Relaxed structures: Mn4Co5Ni

In Mn4Co5Ni, a fraction x of the Ni atoms was replaced by Pd. Every composition used one cell of 20 atoms with 2 of these sites, and the atoms and the lattice relaxed.

Mn4Co5Ni (P4/mmm), spin-polarized, relaxed in PBEsol:
{"group": "P4/mmm", "cell": {"a": 2.803, "c": 13.927}, "sites": [["Co", "1b", 0, 0, 0.5], ["Co", "2g", 0, 0, 0.101], ["Co", "2g", 0, 0, 0.2982], ["Mn", "2h", 0.5, 0.5, 0.197], ["Mn", "2h", 0.5, 0.5, 0.399], ["Ni", "1c", 0.5, 0.5, 0]]}

Mn8Co10NiPd (I4/mmm), spin-polarized, relaxed in PBEsol:
{"group": "I4/mmm", "cell": {"a": 3.952, "c": 28.564}, "sites": [["Co", "4d", 0, 0.5, 0.25], ["Co", "8g", 0, 0.5, 0.0558], ["Co", "8g", 0, 0.5, 0.1514], ["Mn", "4e", 0, 0, 0.1018], ["Mn", "4e", 0, 0, 0.2006], ["Mn", "4e", 0, 0, 0.2994], ["Mn", "4e", 0, 0, 0.3984], ["Ni", "2b", 0, 0, 0.5], ["Pd", "2a", 0, 0, 0]]}

Mn8Co10NiPd (I4/mmm), spin-polarized, relaxed in r2SCAN:
{"group": "I4/mmm", "cell": {"a": 4.021, "c": 29.09}, "sites": [["Co", "4d", 0, 0.5, 0.25], ["Co", "8g", 0, 0.5, 0.0515], ["Co", "8g", 0, 0.5, 0.1525], ["Mn", "4e", 0, 0, 0.1037], ["Mn", "4e", 0, 0, 0.2012], ["Mn", "4e", 0, 0, 0.2988], ["Mn", "4e", 0, 0, 0.3967], ["Ni", "2b", 0, 0, 0.5], ["Pd", "2a", 0, 0, 0]]}

Mn4Co5Pd (P4/mmm), spin-polarized, relaxed in PBEsol:
{"group": "P4/mmm", "cell": {"a": 2.799, "c": 14.471}, "sites": [["Co", "1b", 0, 0, 0.5], ["Co", "2g", 0, 0, 0.1182], ["Co", "2g", 0, 0, 0.3057], ["Mn", "2h", 0.5, 0.5, 0.2076], ["Mn", "2h", 0.5, 0.5, 0.4026], ["Pd", "1c", 0.5, 0.5, 0]]}

Mn4Co5Pd (P4/mmm), spin-polarized, relaxed in r2SCAN:
{"group": "P4/mmm", "cell": {"a": 2.847, "c": 14.774}, "sites": [["Co", "1b", 0, 0, 0.5], ["Co", "2g", 0, 0, 0.1095], ["Co", "2g", 0, 0, 0.3085], ["Mn", "2h", 0.5, 0.5, 0.212], ["Mn", "2h", 0.5, 0.5, 0.404], ["Pd", "1c", 0.5, 0.5, 0]]}
